Relaxed structures: La2Ta2O5Se2

Films of La2Ta2O5Se2 with (101) faces were cut to different thicknesses. Each has the bulk's composition, and bare surfaces. Indices refer to the conventional cell of the ordered crystal (I4/mmm). The in-plane lattice was held at the bulk's, and all atoms relaxed.

La2Ta2O5Se2 (I4/mmm), relaxed in PBEsol:
{"group": "I4/mmm", "cell": {"a": 4.063, "c": 23.025}, "sites": [["La", "4e", 0, 0, 0.3409], ["O", "2a", 0, 0, 0], ["O", "8g", 0, 0.5, 0.09], ["Se", "4e", 0, 0, 0.2023], ["Ta", "4e", 0, 0, 0.082]]}

The (101) surface of La2Ta2O5Se2 (I4/mmm), 4.0 Å film, relaxed in r2SCAN:
11
Lattice="4.0831 0 0 -2.0415 11.8853 0 0 0 16.2791" pbc="T T F"
O 0 2.254 6.576
Se 2.042 6.744 6.932
La 2.042 3.569 7.148
O 0 9.15 8.084
Ta 2.042 9.231 8.126
O 2.042 11.165 8.14
Ta 0 1.214 8.153
O 2.042 1.295 8.195
La 0 6.877 9.132
Se 0 3.702 9.347
O 2.042 8.192 9.703

The (101) surface of La2Ta2O5Se2 (I4/mmm), 4.0 Å film, relaxed in PBEsol:
11
Lattice="4.0629 0 0 -2.0314 11.6902 0 0 0 16.2791" pbc="T T F"
O 0 2.236 6.545
Se 2.031 6.64 6.941
La 2.031 3.537 7.147
Ta 0 1.23 8.135
O 0 8.982 8.097
Ta 2.031 9.045 8.144
O 2.031 10.982 8.14
O 2.031 1.292 8.182
La 0 6.737 9.132
Se 0 3.634 9.338
O 2.031 8.038 9.734

The (101) surface of La2Ta2O5Se2 (I4/mmm), 8.0 Å film, relaxed in r2SCAN:
22
Lattice="4.0831 0 0 -2.0415 11.8853 0 0 0 20.2825" pbc="T T F"
O 0 2.229 6.767
Se 2.042 6.443 6.944
La 2.042 3.519 6.979
O 2.042 11.43 7.557
Ta 0 1.213 8.442
O 2.042 1.465 8.545
O 0 9.826 8.874
Ta 2.042 10.091 8.983
Se 0 4.004 9.126
La 0 7.014 9.087
O 2.042 8.253 9.806
O 0 1.473 10.476
La 2.042 2.712 11.196
Se 2.042 5.722 11.156
Ta 2.042 11.52 11.299
O 0 11.785 11.408
O 0 8.26 11.738
Ta 2.042 8.512 11.841
O 2.042 10.181 12.725
Se 0 3.283 13.339
La 0 6.207 13.304
O 2.042 7.497 13.515

The (101) surface of La2Ta2O5Se2 (I4/mmm), 8.0 Å film, relaxed in PBEsol:
22
Lattice="4.0629 0 0 -2.0314 11.6902 0 0 0 20.2825" pbc="T T F"
O 0 2.241 6.754
La 2.031 3.499 6.995
Se 2.031 6.384 7.003
O 2.031 11.228 7.548
Ta 0 1.215 8.425
O 2.031 1.457 8.526
O 0 9.66 8.92
Ta 2.031 9.914 8.987
Se 0 3.959 9.134
La 0 6.923 9.134
O 2.031 8.095 9.834
O 0 1.471 10.449
La 2.031 2.644 11.148
Se 2.031 5.607 11.149
Ta 2.031 11.343 11.296
O 0 11.597 11.363
O 0 8.109 11.757
Ta 2.031 8.351 11.858
O 2.031 10.028 12.734
Se 0 3.182 13.28
La 0 6.067 13.288
O 2.031 7.326 13.529

The (101) surface of La2Ta2O5Se2 (I4/mmm), 12.0 Å film, relaxed in r2SCAN:
33
Lattice="4.0831 0 0 -2.0415 11.8853 0 0 0 24.2859" pbc="T T F"
O 0 2.279 6.679
La 2.042 3.536 6.945
Se 2.042 6.783 7.108
O 0 9.25 7.941
O 2.042 11.263 7.935
Ta 2.042 9.328 8.022
Ta 0 1.21 8.365
O 2.042 1.445 8.366
Se 0 4.067 9.057
La 0 7.156 9.397
O 2.042 8.803 9.849
O 0 1.068 10.365
La 2.042 2.602 10.79
Se 2.042 5.85 11.341
O 0 8.349 11.832
Ta 2.042 8.57 11.878
O 2.042 10.446 12.143
Ta 0 0.436 12.408
O 2.042 0.657 12.454
Se 0 3.156 12.945
La 0 6.404 13.496
O 2.042 7.938 13.921
O 0 0.203 14.437
La 2.042 1.85 14.889
Se 2.042 4.939 15.229
O 0 7.561 15.92
Ta 2.042 7.796 15.921
O 0 11.641 16.345
Ta 2.042 11.564 16.264
O 2.042 9.628 16.351
Se 0 2.223 17.178
La 0 5.47 17.341
O 2.042 6.727 17.607

The (101) surface of La2Ta2O5Se2 (I4/mmm), 12.0 Å film, relaxed in PBEsol:
33
Lattice="4.0629 0 0 -2.0314 11.6902 0 0 0 24.2859" pbc="T T F"
O 0 2.306 6.697
La 2.031 3.531 6.99
Se 2.031 6.638 7.151
O 0 9.086 7.938
O 2.031 11.094 7.949
Ta 2.031 9.168 8.024
Ta 0 1.245 8.388
O 2.031 1.442 8.389
Se 0 4.021 9.099
La 0 7.047 9.443
O 2.031 8.652 9.853
O 0 1.058 10.387
La 2.031 2.571 10.802
Se 2.031 5.716 11.341
O 0 8.214 11.832
Ta 2.031 8.399 11.879
O 2.031 10.274 12.143
Ta 0 0.459 12.407
O 2.031 0.644 12.454
Se 0 3.143 12.945
La 0 6.288 13.484
O 2.031 7.8 13.899
O 0 0.206 14.433
La 2.031 1.811 14.843
Se 2.031 4.837 15.187
O 0 7.416 15.896
Ta 2.031 7.613 15.898
O 2.031 9.455 16.337
Ta 2.031 11.38 16.261
O 0 11.463 16.348
Se 0 2.22 17.135
La 0 5.328 17.295
O 2.031 6.553 17.589
